Relaxed structures: ZrTiS4

Hydrostatic pressure was applied to ZrTiS4. The atoms and the lattice relaxed at each pressure.

ZrTiS4 (P-4m2), at 4 GPa, relaxed in LDA (VASP):
{"group": "P-4m2", "cell": {"a": 4.2, "c": 6.053}, "sites": [["S", "2g", 0, 0.5, 0.2823], ["S", "2g", 0, 0.5, 0.8064], ["Ti", "1a", 0, 0, 0], ["Zr", "1c", 0.5, 0.5, 0.5]]}

ZrTiS4 (P-4m2), at 8 GPa, relaxed in LDA (VASP):
{"group": "P-4m2", "cell": {"a": 4.16, "c": 5.984}, "sites": [["S", "2g", 0, 0.5, 0.2793], ["S", "2g", 0, 0.5, 0.8043], ["Ti", "1a", 0, 0, 0], ["Zr", "1c", 0.5, 0.5, 0.5]]}

ZrTiS4 (P-4m2), at 12 GPa, relaxed in LDA (VASP):
{"group": "P-4m2", "cell": {"a": 4.126, "c": 5.924}, "sites": [["S", "2g", 0, 0.5, 0.277], ["S", "2g", 0, 0.5, 0.8027], ["Ti", "1a", 0, 0, 0], ["Zr", "1c", 0.5, 0.5, 0.5]]}

ZrTiS4 (P-4m2), at 16 GPa, relaxed in LDA (VASP):
{"group": "P-4m2", "cell": {"a": 4.094, "c": 5.871}, "sites": [["S", "2g", 0, 0.5, 0.2751], ["S", "2g", 0, 0.5, 0.8014], ["Ti", "1a", 0, 0, 0], ["Zr", "1c", 0.5, 0.5, 0.5]]}
